Relaxed structures: PVO4

In PVO4, one P atom in 6 was replaced by Si or Sn. All runs used one cell of 36 atoms, in which the atoms and the lattice relaxed.

Si substituting for P in PVO4 (Cmcm), 1 in 6, spin-polarized, not the ground state, relaxed in r2SCAN:
{"group": "C2", "cell": {"a": 13.648, "b": 7.798, "c": 8.197, "beta": 117.63}, "sites": [["O", "4c", 0.0678, 0.6605, 0.4342], ["O", "4c", 0.0691, 0.6868, 0.931], ["O", "4c", 0.0814, 0.8835, 0.6627], ["O", "4c", 0.0838, 0.9527, 0.1676], ["O", "4c", 0.0854, 0.3818, 0.6707], ["O", "4c", 0.0866, 0.4483, 0.1737], ["O", "4c", 0.0988, 0.1719, 0.3996], ["O", "4c", 0.101, 0.1567, 0.8997], ["O", "4c", 0.2334, 0.1724, 0.2649], ["O", "4c", 0.234, 0.1604, 0.7644], ["O", "4c", 0.2461, 0.9478, 0.4918], ["O", "4c", 0.2476, 0.3833, 0.9951], ["P", "2b", 0, 0.7672, 0.5], ["P", "4c", 0.1662, 0.0658, 0.3324], ["P", "4c", 0.1672, 0.2668, 0.8326], ["Si", "2a", 0, 0.5641, 0], ["V", "4c", 0.0841, 0.9133, 0.9164], ["V", "4c", 0.0844, 0.416, 0.4165], ["V", "4c", 0.2488, 0.4166, 0.2516]]}

Si substituting for P in PVO4 (Cmcm), 1 in 6, spin-polarized, not the ground state, relaxed in PBEsol:
{"group": "C2", "cell": {"a": 13.544, "b": 7.809, "c": 8.15, "beta": 117.42}, "sites": [["O", "4c", 0.0683, 0.6591, 0.4328], ["O", "4c", 0.0706, 0.685, 0.9297], ["O", "4c", 0.082, 0.8838, 0.6634], ["O", "4c", 0.0838, 0.3821, 0.6696], ["O", "4c", 0.0839, 0.9515, 0.1679], ["O", "4c", 0.0874, 0.4473, 0.175], ["O", "4c", 0.0987, 0.173, 0.4019], ["O", "4c", 0.0991, 0.157, 0.9014], ["O", "4c", 0.2343, 0.1597, 0.7646], ["O", "4c", 0.235, 0.1734, 0.2652], ["O", "4c", 0.2475, 0.384, 0.9969], ["O", "4c", 0.2478, 0.9489, 0.4948], ["P", "2b", 0, 0.7665, 0.5], ["P", "4c", 0.1663, 0.2661, 0.8333], ["P", "4c", 0.1664, 0.0669, 0.3325], ["Si", "2a", 0, 0.5651, 0], ["V", "4c", 0.0838, 0.4163, 0.4153], ["V", "4c", 0.0841, 0.9129, 0.9163], ["V", "4c", 0.2482, 0.4171, 0.2505]]}

Sn substituting for P in PVO4 (Cmcm), 1 in 6, spin-polarized, not the ground state, relaxed in r2SCAN:
{"group": "C2", "cell": {"a": 13.682, "b": 7.885, "c": 8.273, "beta": 116.66}, "sites": [["O", "4c", 0.0669, 0.6568, 0.4336], ["O", "4c", 0.0794, 0.8845, 0.6567], ["O", "4c", 0.0799, 0.7055, 0.9188], ["O", "4c", 0.0821, 0.9576, 0.1635], ["O", "4c", 0.0863, 0.3793, 0.673], ["O", "4c", 0.0999, 0.1659, 0.4032], ["O", "4c", 0.101, 0.1661, 0.9032], ["O", "4c", 0.1019, 0.4294, 0.2047], ["O", "4c", 0.2344, 0.1585, 0.7691], ["O", "4c", 0.2358, 0.1678, 0.2685], ["O", "4c", 0.2407, 0.9383, 0.4803], ["O", "4c", 0.2454, 0.3901, 0.9929], ["P", "2b", 0, 0.7643, 0.5], ["P", "4c", 0.1656, 0.0632, 0.3307], ["P", "4c", 0.1695, 0.2703, 0.8357], ["Sn", "2a", 0, 0.5566, 0], ["V", "4c", 0.0849, 0.9257, 0.9155], ["V", "4c", 0.0902, 0.409, 0.4313], ["V", "4c", 0.243, 0.9111, 0.7351]]}

Sn substituting for P in PVO4 (Cmcm), 1 in 6, spin-polarized, not the ground state, relaxed in PBEsol:
{"group": "C2", "cell": {"a": 13.577, "b": 7.897, "c": 8.219, "beta": 116.48}, "sites": [["O", "4c", 0.0671, 0.8218, 0.9318], ["O", "4c", 0.0795, 0.052, 0.1572], ["O", "4c", 0.0825, 0.123, 0.6639], ["O", "4c", 0.0826, 0.8715, 0.4176], ["O", "4c", 0.084, 0.5464, 0.1726], ["O", "4c", 0.0991, 0.3324, 0.4055], ["O", "4c", 0.1, 0.3333, 0.9064], ["O", "4c", 0.1024, 0.5949, 0.7059], ["O", "4c", 0.2345, 0.3252, 0.2698], ["O", "4c", 0.238, 0.3357, 0.7691], ["O", "4c", 0.2433, 0.1075, 0.9847], ["O", "4c", 0.2448, 0.5579, 0.4953], ["P", "2a", 0, 0.9305, 0], ["P", "4c", 0.1661, 0.2317, 0.8309], ["P", "4c", 0.1682, 0.4367, 0.3368], ["Sn", "2b", 0, 0.7261, 0.5], ["V", "4c", 0.0846, 0.0919, 0.414], ["V", "4c", 0.0889, 0.5762, 0.9287], ["V", "4c", 0.2442, 0.0796, 0.2367]]}
